ZrCu2Sn (Fm-3m)

ZrCu2Sn was built from ZrCu2Ga (Fm-3m) by replacing Ga by Zn, then replacing Zn by Sn.

How was it computed?
r2SCAN: meta-GGA DFT (our DFT code), gave the structure
HSE06: hybrid DFT (our DFT code), relaxed for itself
PBEsol: plane-wave DFT (VASP), relaxed for itself
PBEsol+SOC: plane-wave DFT (our DFT code), relaxed for itself

Computing times, on virtual CPUs of a shared Intel Xeon server
Method | k-points | One run
r2SCAN (our DFT code) | 11×11×11 | 65 s on 1 CPU
r2SCAN (VASP) | 11×11×11 | not given
PBEsol (VASP) | 11×11×11 | not given
PBEsol+SOC (our DFT code) | 11×11×11 | 76 s on 1 CPU
mBEEF (VASP) | 11×11×11 | not given
r2SCAN+SOC (our DFT code) | 11×11×11 | 1.7 min on 1 CPU
HSE06 (our DFT code) | 9×9×9 | 77 s on 6 CPUs
HSE12 (our DFT code) | 9×9×9 | 70 s on 6 CPUs
RPA@r2SCAN (VASP) | n/a | not given
One run is the wall time to compute the 4-atom cell from scratch, at fixed geometry with those k-points, plus any analysis of its bands, orbitals and charges, which differs between methods. The RPA's time for a cell covers about twenty starts of its program, on the primitive cell and several k-meshes, which count as one run.

The Fermi velocity is from interpolated bands, which at times puts it 10 to 20% too low. HSE06 tends to make a metal's bands too wide and its moments too large, so a GGA is often nearer to measurement. The density of states is a broadened average over interpolated bands, and can be 20% or more from the value at the Fermi level itself.

What does the calculation predict?
Property | Method and value
Formation energy (eV/atom) | r2SCAN gives −0.169, HSE06 gives −0.205, PBEsol gives −0.209, PBEsol+SOC gives −0.207
Volume per atom (Å³) | r2SCAN gives 16.43, HSE06 gives 16.54, PBEsol gives 16.15, PBEsol+SOC gives 16.12
Bulk modulus (GPa) | HSE06 gives 123, PBEsol gives 130, PBEsol+SOC gives 131
Density of states at E_F (states/eV per atom) | r2SCAN gives 0.40, HSE06 gives 0.34, PBEsol gives 0.43, PBEsol+SOC gives 0.43
Shear modulus (GPa) | HSE06 gives 35, PBEsol gives 32, PBEsol+SOC gives 32
Debye temperature from elasticity (K) | HSE06 gives 269, PBEsol gives 257, PBEsol+SOC gives 254
Highest phonon at Γ (cm⁻¹) | r2SCAN gives 176, HSE06 gives 181, PBEsol gives 177, PBEsol+SOC gives 176
Mean Fermi velocity (10⁵ m/s) | r2SCAN gives 5.2, HSE06 gives 5.6, PBEsol gives 4.8, PBEsol+SOC gives 4.7

It has no band gap in r2SCAN. It has none in HSE06 or HSE12 either.

What is known of its stability?
At 0 K, r2SCAN finds no imaginary vibration at the zone centre. The RPA's numerical error is about 5 meV per atom in a crystal with a clear gap and 15 in one without, or at times three times that, so it doesn't resolve smaller differences. In RPA@r2SCAN (VASP), at the r2SCAN geometry, this crystal's formation energy from the elements is −0.228 eV/atom.

Where are the atoms?
Cubic, Fm-3m (No. 225), with a = 6.407 Å
Cu 8c (1/4, 1/4, 1/4)
Sn 4b (0, 0, 1/2)
Zr 4a (0, 0, 0)